Relaxed structures: Cr3Si

In Cr3Si, every Cr atom was replaced by Fe, Mo or Ta. Each began in the structure of Cr3Si, and the atoms and the lattice relaxed within its symmetry.

Ta3Si (Pm-3n), relaxed in PBE (VASP):
{"group": "Pm-3n", "cell": {"a": 5.126}, "sites": [["Si", "2a", 0, 0, 0], ["Ta", "6c", 0, 0.5, 0.25]]}
